Hf5Nb2N7 (C2/m)

Hf5Nb2N7 was built from Ti5Nb2N7 (C2/m; itself made from TiN by substitution) by rearranging the Ti and Nb atoms into a pattern of space group C2/m, then replacing Ti by Hf.

How was it computed?
PBE: plane-wave DFT, gave the structure
PET-OMAD-S: machine-learned potential, relaxed for itself
r2SCAN: meta-GGA DFT, relaxed for itself

Computing times, on virtual CPUs of a shared Intel Xeon (Granite Rapids) server
Method | k-points | One run
PBE | 11×11×4 | 4 min on 2 CPUs
r2SCAN | 11×11×4 | 2.2 min on 4 CPUs
PET-OMAD-S | n/a | 1.3 s on 1 CPU
One run is the wall time to compute the 14-atom cell from scratch, at fixed geometry with those k-points, plus any analysis of its bands, orbitals and charges, which differs between methods.

The density of states is a broadened average over interpolated bands, and can be 20% or more from the value at the Fermi level itself.

Where are the atoms?
The crystal is monoclinic (C2/m). Its primitive cell in extended XYZ format, in Å:
14
Lattice="-0.4978 5.2618 -1.5986 -0.4959 5.267 1.582 9.6407 0.0593 -0.0057" pbc="T T T"
N 7.007 6.132 -0.014
N 0.61 1.561 -0.003
N 2.759 7.608 -0.014
N 5.901 3.126 -0.009
N 8.151 9.142 -0.02
N 1.606 4.524 -0.008
N 4.905 0.163 -0.003
Hf 4.83 6.915 -0.014
Hf 8.076 2.373 -0.009
Hf 0.688 8.301 -0.014
Hf -0.469 5.333 -0.008
Hf 5.987 9.883 -0.02
Nb 3.759 4.005 -0.009
Nb 2.753 0.682 -0.003

What does the calculation predict?
Property | Method and value
Formation energy (eV/atom) | PBE gives −1.478, PET-OMAD-S gives −1.729, r2SCAN gives −1.692
Volume per atom (Å³) | PBE gives 11.54, PET-OMAD-S gives 11.16, r2SCAN gives 11.41
Bulk modulus (GPa) | PET-OMAD-S gives 256
Density of states within 0.4 eV of E_F (states/eV per atom) | PBE gives 0.29, r2SCAN gives 0.26

It has no band gap in PBE, and the states at the Fermi level are mainly Hf d and Nb d.

What is known of its stability?
At 0 K, PET-OMAD-S finds it unstable, with imaginary vibration in a supercell of 56 atoms (down to 138i cm⁻¹).